Computed properties of Pt16BiP (C2/m)

This crystal was built from Pt8Sb (I4/mmm) by replacing 50% of the Sb by Bi in an ordered pattern, then replacing Sb by P.

Method
We optimised the atoms and lattice with plane-wave PBEsol, keeping the symmetry. For comparison we relaxed it with the hybrid HSE06 and the machine-learned potential PET-OMat-S.

Computing times, on virtual CPUs of a shared AMD EPYC server
Method | k-points | One run
PBEsol | 5×5×4 | 1.7 min on 1 CPU
HSE06 | 5×5×4 | 59 s on 12 CPUs
PET-OMat-S | n/a | under 1 s on 1 CPU
One run is the wall time to compute the 18-atom cell from scratch, at fixed geometry with those k-points, plus any analysis of its bands, orbitals and charges, which differs between methods.

The cell's proportions changed by 30% as it relaxed. A machine-learned potential finds that this structure, once disturbed, distorts and gains at least 23 meV per atom. The formation energy's elemental references include orthorhombic P. HSE06 tends to make a metal's bands too wide and its moments too large, so a GGA is often nearer to measurement. The density of states is a broadened average over interpolated bands, and can be 20% or more from the value at the Fermi level itself.

Structure
data_Pt16BiP
_symmetry_space_group_name_H-M 'C2/m'
_symmetry_Int_Tables_number 12
_cell_length_a 8.959
_cell_length_b 9.64
_cell_length_c 6.994
_cell_angle_alpha 90
_cell_angle_beta 111.59
_cell_angle_gamma 90
loop_
_atom_site_label
_atom_site_fract_x
_atom_site_fract_y
_atom_site_fract_z
Bi1 0 0 0
P1 0 0 0.5
Pt1 0.323 0.3162 0.1835
Pt2 0.1523 0.1514 0.3667
Pt3 0 0.3229 0
Pt4 0 0.3497 0.5
Pt5 0.3294 0 0.1547
Pt6 0.6572 0 0.3092

Properties
Property | PBEsol | HSE06 | PET-OMat-S
Formation energy (eV/atom) | 0.011 | −0.054 | −0.003
Volume per atom (Å³) | 15.60 | 15.69 | 16.25
Bulk modulus (GPa) | 230 | n/a | 189
Density of states within 0.4 eV of E_F (states/eV per atom) | 0.95 | 0.64 | n/a
Shear modulus (GPa) | 38 | n/a | 29

It has no band gap in PBEsol, and the states at the Fermi level are mainly Pt d. It has none in HSE06 either. r2SCAN in a DFT program has no result, as it relaxes the crystal to another structure.

Stability
At 0 K, PBEsol finds it unstable, with imaginary vibration at the zone centre (down to 179i cm⁻¹).